Relaxed structures: LaSc2Zn

In LaSc2Zn, every Sc atom was replaced by Ti or Lu. Each began in the structure of LaSc2Zn, and the atoms and the lattice relaxed within its symmetry.

LaSc2Zn (P4mm), relaxed in AM05 (VASP):
{"group": "P4mm", "cell": {"a": 3.419, "c": 8.279}, "sites": [["La", "1a", 0, 0, 0.0012], ["Sc", "1a", 0, 0, 0.4345], ["Sc", "1b", 0.5, 0.5, 0.6876], ["Zn", "1b", 0.5, 0.5, 0.2579]]}

LaSc2Zn (P4mm), relaxed in N12 (VASP):
{"group": "P4mm", "cell": {"a": 3.442, "c": 8.291}, "sites": [["La", "1a", 0, 0, 0.9989], ["Sc", "1a", 0, 0, 0.4352], ["Sc", "1b", 0.5, 0.5, 0.6907], ["Zn", "1b", 0.5, 0.5, 0.2564]]}

LaSc2Zn (P4mm), relaxed in r2SCAN (our DFT code):
{"group": "P4mm", "cell": {"a": 3.482, "c": 8.354}, "sites": [["La", "1a", 0, 0, 0.0034], ["Sc", "1a", 0, 0, 0.4319], ["Sc", "1b", 0.5, 0.5, 0.6829], ["Zn", "1b", 0.5, 0.5, 0.263]]}

LaSc2Zn (P4mm), relaxed in HSE06 (our DFT code):
{"group": "P4mm", "cell": {"a": 3.5, "c": 8.427}, "sites": [["La", "1a", 0, 0, 0.0026], ["Sc", "1a", 0, 0, 0.4342], ["Sc", "1b", 0.5, 0.5, 0.6829], ["Zn", "1b", 0.5, 0.5, 0.2615]]}

LaSc2Zn (P4mm), relaxed in HSE03+SOC (our DFT code):
{"group": "P4mm", "cell": {"a": 3.497, "c": 8.436}, "sites": [["La", "1a", 0, 0, 0.0019], ["Sc", "1a", 0, 0, 0.4348], ["Sc", "1b", 0.5, 0.5, 0.6839], ["Zn", "1b", 0.5, 0.5, 0.2606]]}

LaTi2Zn (P4mm), relaxed in AM05 (VASP):
{"group": "P4mm", "cell": {"a": 3.087, "c": 8.358}, "sites": [["La", "1a", 0, 0, 0.988], ["Ti", "1a", 0, 0, 0.4612], ["Ti", "1b", 0.5, 0.5, 0.6672], ["Zn", "1b", 0.5, 0.5, 0.2649]]}

LaTi2Zn (P4mm), relaxed in N12 (VASP):
{"group": "P4mm", "cell": {"a": 3.156, "c": 8.215}, "sites": [["La", "1a", 0, 0, 0.9885], ["Ti", "1a", 0, 0, 0.4592], ["Ti", "1b", 0.5, 0.5, 0.6621], ["Zn", "1b", 0.5, 0.5, 0.2714]]}

LaTi2Zn (P4mm), relaxed in r2SCAN (our DFT code):
{"group": "P4mm", "cell": {"a": 3.139, "c": 8.429}, "sites": [["La", "1a", 0, 0, 0.9902], ["Ti", "1a", 0, 0, 0.4595], ["Ti", "1b", 0.5, 0.5, 0.6628], ["Zn", "1b", 0.5, 0.5, 0.2687]]}

LaTi2Zn (P4mm), relaxed in HSE06 (our DFT code):
{"group": "P4mm", "cell": {"a": 3.126, "c": 8.531}, "sites": [["La", "1a", 0, 0, 0.9893], ["Ti", "1a", 0, 0, 0.4624], ["Ti", "1b", 0.5, 0.5, 0.6625], ["Zn", "1b", 0.5, 0.5, 0.267]]}

LaTi2Zn (P4mm), relaxed in HSE03+SOC (our DFT code):
{"group": "P4mm", "cell": {"a": 3.132, "c": 8.521}, "sites": [["La", "1a", 0, 0, 0.9886], ["Ti", "1a", 0, 0, 0.4627], ["Ti", "1b", 0.5, 0.5, 0.6631], ["Zn", "1b", 0.5, 0.5, 0.2669]]}

LaLu2Zn (P4mm), relaxed in AM05 (VASP):
{"group": "P4mm", "cell": {"a": 3.507, "c": 8.568}, "sites": [["La", "1a", 0, 0, 0.006], ["Lu", "1a", 0, 0, 0.4303], ["Lu", "1b", 0.5, 0.5, 0.7016], ["Zn", "1b", 0.5, 0.5, 0.2434]]}

LaLu2Zn (P4mm), relaxed in N12 (VASP):
{"group": "P4mm", "cell": {"a": 3.547, "c": 8.708}, "sites": [["La", "1a", 0, 0, 0.0086], ["Lu", "1a", 0, 0, 0.4272], ["Lu", "1b", 0.5, 0.5, 0.704], ["Zn", "1b", 0.5, 0.5, 0.2413]]}

LaLu2Zn (P4mm), relaxed in r2SCAN (our DFT code):
{"group": "P4mm", "cell": {"a": 3.555, "c": 8.726}, "sites": [["La", "1a", 0, 0, 0.0089], ["Lu", "1a", 0, 0, 0.4269], ["Lu", "1b", 0.5, 0.5, 0.6981], ["Zn", "1b", 0.5, 0.5, 0.2473]]}

LaLu2Zn (P4mm), relaxed in HSE06 (our DFT code):
{"group": "P4mm", "cell": {"a": 3.598, "c": 8.858}, "sites": [["La", "1a", 0, 0, 0.0105], ["Lu", "1a", 0, 0, 0.4261], ["Lu", "1b", 0.5, 0.5, 0.7016], ["Zn", "1b", 0.5, 0.5, 0.2431]]}

LaLu2Zn (P4mm), relaxed in HSE03+SOC (our DFT code):
{"group": "P4mm", "cell": {"a": 3.592, "c": 8.844}, "sites": [["La", "1a", 0, 0, 0.0093], ["Lu", "1a", 0, 0, 0.4273], ["Lu", "1b", 0.5, 0.5, 0.7015], ["Zn", "1b", 0.5, 0.5, 0.243]]}

LaLu2Zn (P4mm), held on the lattice of LaSc2Zn, relaxed in PBEsol (our DFT code):
{"group": "P4mm", "cell": {"a": 3.405, "c": 8.281}, "sites": [["La", "1a", 0, 0, 0.0015], ["Lu", "1a", 0, 0, 0.434], ["Lu", "1b", 0.5, 0.5, 0.7032], ["Zn", "1b", 0.5, 0.5, 0.2425]]}

LaLu2Zn (P4mm), held on the lattice of LaSc2Zn, relaxed in AM05 (VASP):
{"group": "P4mm", "cell": {"a": 3.42, "c": 8.278}, "sites": [["La", "1a", 0, 0, 0.0022], ["Lu", "1a", 0, 0, 0.4334], ["Lu", "1b", 0.5, 0.5, 0.7037], ["Zn", "1b", 0.5, 0.5, 0.2419]]}

LaLu2Zn (P4mm), held on the lattice of LaSc2Zn, relaxed in N12 (VASP):
{"group": "P4mm", "cell": {"a": 3.442, "c": 8.292}, "sites": [["La", "1a", 0, 0, 0.0042], ["Lu", "1a", 0, 0, 0.4309], ["Lu", "1b", 0.5, 0.5, 0.7053], ["Zn", "1b", 0.5, 0.5, 0.2408]]}

LaLu2Zn (P4mm), held on the lattice of LaSc2Zn, relaxed in r2SCAN (our DFT code):
{"group": "P4mm", "cell": {"a": 3.482, "c": 8.352}, "sites": [["La", "1a", 0, 0, 0.0048], ["Lu", "1a", 0, 0, 0.43], ["Lu", "1b", 0.5, 0.5, 0.7004], ["Zn", "1b", 0.5, 0.5, 0.246]]}

LaLu2Zn (P4mm), held on the lattice of LaSc2Zn, relaxed in HSE06 (our DFT code):
{"group": "P4mm", "cell": {"a": 3.5, "c": 8.427}, "sites": [["La", "1a", 0, 0, 0.0063], ["Lu", "1a", 0, 0, 0.4292], ["Lu", "1b", 0.5, 0.5, 0.7035], ["Zn", "1b", 0.5, 0.5, 0.2422]]}

LaLu2Zn (P4mm), held on the lattice of LaSc2Zn, relaxed in HSE03+SOC (our DFT code):
{"group": "P4mm", "cell": {"a": 3.497, "c": 8.436}, "sites": [["La", "1a", 0, 0, 0.0054], ["Lu", "1a", 0, 0, 0.4301], ["Lu", "1b", 0.5, 0.5, 0.7033], ["Zn", "1b", 0.5, 0.5, 0.2423]]}
